Relaxed structures: PdZn

The outermost plane of Zn on both faces of a (101) film of PdZn was replaced by Mg, Au or Hg. The film has 8 atoms in its cell. They relaxed, at the in-plane lattice that an earlier step gave it.

A (101) film of PdZn, about 9 Å thick, relaxed in PBE:
8
Lattice="4.4773 0 0 0 2.9138 0 0 0 19.639" pbc="T T F"
Zn 0.652 1.457 6.383
Pd 2.896 0 6.642
Pd 0.738 0 8.661
Zn 2.99 1.457 8.79
Zn 0.999 1.457 10.849
Pd 3.251 0 10.978
Pd 1.093 0 12.997
Zn 3.337 1.457 13.256

A (101) film of PdZn, about 9 Å thick, with Mg for the outermost Zn, relaxed in PBE:
8
Lattice="4.4773 0 0 0 2.9138 0 0 0 19.8806" pbc="T T F"
Mg 0.838 1.457 6.331
Pd 3.077 0 6.769
Pd 0.848 0 8.773
Zn 3.089 1.457 8.903
Zn 0.9 1.457 10.977
Pd 3.141 0 11.108
Pd 0.912 0 13.111
Mg 3.151 1.457 13.549

A (101) film of PdZn, about 9 Å thick, with Au for the outermost Zn, relaxed in PBE:
8
Lattice="4.4773 0 0 0 2.9138 0 0 0 19.8806" pbc="T T F"
Au 0.872 1.457 6.351
Pd 3.111 0 6.77
Pd 0.873 0 8.836
Zn 3.112 1.457 8.882
Pd 3.116 0 11.045
Zn 0.877 1.457 10.998
Pd 0.878 0 13.111
Au 3.117 1.457 13.53

A (101) film of PdZn, about 9 Å thick, with Hg for the outermost Zn, relaxed in PBE:
8
Lattice="4.4773 0 0 0 2.9138 0 0 0 19.8806" pbc="T T F"
Hg 0.872 1.457 5.988
Pd 3.111 0 6.824
Pd 0.873 0 8.763
Zn 3.112 1.457 8.954
Zn 0.877 1.457 10.926
Pd 3.116 0 11.118
Pd 0.878 0 13.057
Hg 3.117 1.457 13.892
